Relaxed structures: LuBiAl2O6

In LuBiAl2O6, every Al atom was replaced by Sc or Ti. Each began in the structure of LuBiAl2O6, and the atoms and the lattice relaxed within its symmetry.

LuBiSc2O6 (P4/mmm), held on the lattice of LuBiAl2O6, relaxed in LDA:
{"group": "P4/mmm", "cell": {"a": 3.666, "c": 7.345}, "sites": [["Bi", "1c", 0.5, 0.5, 0], ["Lu", "1d", 0.5, 0.5, 0.5], ["O", "1a", 0, 0, 0], ["O", "1b", 0, 0, 0.5], ["O", "4i", 0, 0.5, 0.2727], ["Sc", "2g", 0, 0, 0.2513]]}
